Relaxed structures: Si3N4

Biaxial strain was applied to Si3N4 in the (0001) plane. Positive strain is tensile. The atoms and the rest of the lattice relaxed, so that the only stress is the imposed one.

Si3N4 (P63/m), +0.8% biaxial strain in the (0001) plane, relaxed in PBEsol (VASP):
{"group": "P6_3/m", "cell": {"a": 7.688, "c": 2.902}, "sites": [["N", "2d", "1/3", "2/3", 0.75], ["N", "6h", 0.0297, 0.3302, 0.25], ["Si", "6h", 0.1751, 0.4068, 0.75]]}

Si3N4 (P63/m), +1.6% biaxial strain in the (0001) plane, relaxed in PBEsol (VASP):
{"group": "P6_3/m", "cell": {"a": 7.749, "c": 2.893}, "sites": [["N", "2d", "1/3", "2/3", 0.75], ["N", "6h", 0.0299, 0.3304, 0.25], ["Si", "6h", 0.1761, 0.4071, 0.75]]}

Si3N4 (P63/m), +1.6% biaxial strain in the (0001) plane, other dimensions held, relaxed in PBEsol (VASP):
{"group": "P6_3/m", "cell": {"a": 7.749, "c": 2.911}, "sites": [["N", "2d", "1/3", "2/3", 0.75], ["N", "6h", 0.0306, 0.3304, 0.25], ["Si", "6h", 0.1762, 0.4068, 0.75]]}
